Relaxed structures: Pt2NiAgCu8

One point defect at a time was put into Pt2NiAgCu8: Cu vacancy (site 3 of 5); Cu vacancy (site 5 of 5); Cu-on-Pt antisite. The perfect cell has 24 atoms. Its lattice was held, and the atoms relaxed.

Pt2NiAgCu8 (P2/m), relaxed in r2SCAN:
{"group": "P2/m", "cell": {"a": 5.201, "b": 3.693, "c": 8.18, "beta": 106.21}, "sites": [["Ag", "1f", 0, 0.5, 0.5], ["Cu", "1d", 0.5, 0, 0], ["Cu", "1h", 0.5, 0.5, 0.5], ["Cu", "2m", 0.1522, 0, 0.3185], ["Cu", "2n", 0.1725, 0.5, 0.8473], ["Cu", "2n", 0.315, 0.5, 0.1595], ["Ni", "1a", 0, 0, 0], ["Pt", "2m", 0.3566, 0, 0.6783]]}

A neutral Cu vacancy (site 3 of 5) in Pt2NiAgCu8 (P2/m), 24-atom cell, relaxed in r2SCAN:
23
Lattice="-5.1998 3.693 0.1054 -5.1998 -3.693 0.1054 2.4421 0 7.8065" pbc="T T T"
Cu -2.579 0.002 0.065
Cu -7.779 -0.002 0.171
Cu -3.922 -1.846 1.294
Cu -3.957 1.846 1.265
Cu -6.449 -1.846 1.387
Cu -0.038 -0.03 2.471
Cu -5.238 0.03 2.576
Pt -2.559 -0.014 2.567
Pt -7.759 0.014 2.673
Cu -1.39 -1.846 3.943
Ag -3.992 -1.846 3.996
Ag -3.985 1.846 3.996
Cu -6.578 -1.846 4.056
Pt -0.197 -0.011 5.34
Pt -5.397 0.011 5.445
Cu -2.748 -0.002 5.411
Cu -7.948 0.002 5.516
Cu -1.515 1.846 6.632
Cu -4.032 -1.846 6.733
Cu -1.489 -1.846 6.651
Cu -4.013 1.846 6.819
Ni -2.737 -3.67 7.906
Ni -2.737 -0.023 7.906

A neutral Cu vacancy (site 3 of 5) in Pt2NiAgCu8 (P2/m), 24-atom cell, relaxed in PBEsol:
23
Lattice="-5.1784 3.6763 0.101 -5.1784 -3.6763 0.101 2.4377 0 7.7598" pbc="T T T"
Cu -2.571 0 0.063
Cu -7.749 0 0.164
Cu -3.906 -1.838 1.288
Cu -3.942 1.838 1.262
Cu -6.428 -1.838 1.378
Cu -0.039 -0.031 2.467
Cu -5.217 0.031 2.568
Pt -2.552 -0.015 2.556
Pt -7.731 0.015 2.657
Cu -1.378 -1.838 3.916
Cu -6.546 -1.838 4.025
Ag -3.971 -1.838 3.969
Ag -3.96 1.838 3.971
Pt -0.185 -0.012 5.299
Pt -5.364 0.012 5.4
Cu -2.728 -0.002 5.366
Cu -7.907 0.002 5.467
Cu -1.476 -1.838 6.603
Cu -1.499 1.838 6.586
Cu -4.012 -1.838 6.683
Cu -3.993 1.838 6.768
Ni -2.725 -3.656 7.856
Ni -2.725 -0.021 7.856

A neutral Cu vacancy (site 5 of 5) in Pt2NiAgCu8 (P2/m), 24-atom cell, relaxed in r2SCAN:
{"group": "C2/m", "cell": {"a": 10.402, "b": 7.386, "c": 8.18, "beta": 106.21}, "sites": [["Ag", "4f", 0.25, 0.25, 0.5], ["Cu", "2a", 0, 0, 0], ["Cu", "4h", 0, 0.26, 0.5], ["Cu", "4i", 0.1718, 0.5, 0.6813], ["Cu", "4i", 0.1751, 0, 0.683], ["Cu", "8j", 0.0924, 0.2495, 0.8415], ["Cu", "8j", 0.1644, 0.2457, 0.1524], ["Ni", "4i", 0.2474, 0.5, 0.0006], ["Pt", "4i", 0.0704, 0, 0.3251], ["Pt", "4i", 0.0706, 0.5, 0.303]]}

A neutral Cu vacancy (site 5 of 5) in Pt2NiAgCu8 (P2/m), 24-atom cell, relaxed in PBEsol:
{"group": "C2/m", "cell": {"a": 10.359, "b": 7.353, "c": 8.134, "beta": 106.32}, "sites": [["Ag", "4f", 0.25, 0.25, 0.5], ["Cu", "2a", 0, 0, 0], ["Cu", "4h", 0, 0.2596, 0.5], ["Cu", "4i", 0.1709, 0.5, 0.6795], ["Cu", "4i", 0.1744, 0, 0.6819], ["Cu", "8j", 0.0917, 0.2495, 0.8412], ["Cu", "8j", 0.1646, 0.2455, 0.1531], ["Ni", "4i", 0.2467, 0.5, 0.0005], ["Pt", "4i", 0.0714, 0, 0.326], ["Pt", "4i", 0.0715, 0.5, 0.3043]]}

A neutral Cu-on-Pt antisite in Pt2NiAgCu8 (P2/m), 24-atom cell, relaxed in r2SCAN:
24
Lattice="-5.1998 3.693 0.1054 -5.1998 -3.693 0.1054 2.4421 0 7.8065" pbc="T T T"
Ni -5.217 0 0.122
Cu -2.606 0 0.054
Ni -10.395 0 0.223
Cu -7.806 0 0.197
Cu -3.932 -1.86 1.293
Cu -3.932 1.86 1.293
Cu -6.48 -1.819 1.403
Cu -6.48 1.819 1.403
Cu -0.019 0 2.484
Cu -5.265 0 2.64
Pt -2.57 0 2.587
Cu -7.78 0 2.676
Ag -3.945 -1.894 3.979
Cu -6.566 -1.812 4.026
Cu -6.566 1.812 4.026
Ag -3.945 1.894 3.979
Pt -0.193 0 5.32
Pt -5.374 0 5.426
Cu -2.738 0 5.398
Cu -7.922 0 5.53
Cu -1.498 -1.847 6.636
Cu -1.498 1.847 6.636
Cu -4.025 -1.848 6.739
Cu -4.025 1.848 6.739

A neutral Cu-on-Pt antisite in Pt2NiAgCu8 (P2/m), 24-atom cell, relaxed in PBEsol:
24
Lattice="-5.1784 3.6763 0.101 -5.1784 -3.6763 0.101 2.4377 0 7.7598" pbc="T T T"
Ni 0.004 0 0.01
Ni -5.192 0 0.115
Cu -2.595 0 0.051
Cu -7.772 0 0.191
Cu -3.914 -1.852 1.287
Cu -3.914 1.852 1.287
Cu -6.454 -1.812 1.392
Cu -6.454 1.812 1.392
Cu -0.019 0 2.478
Cu -5.241 0 2.624
Pt -2.562 0 2.575
Cu -7.751 0 2.664
Ag -3.929 -1.881 3.952
Cu -6.539 -1.804 4
Cu -6.539 1.804 4
Ag -3.929 1.881 3.952
Pt -0.183 0 5.279
Pt -5.342 0 5.386
Cu -2.72 0 5.354
Cu -7.884 0 5.477
Cu -1.483 -1.839 6.59
Cu -1.483 1.839 6.59
Cu -4.004 -1.84 6.688
Cu -4.004 1.84 6.688
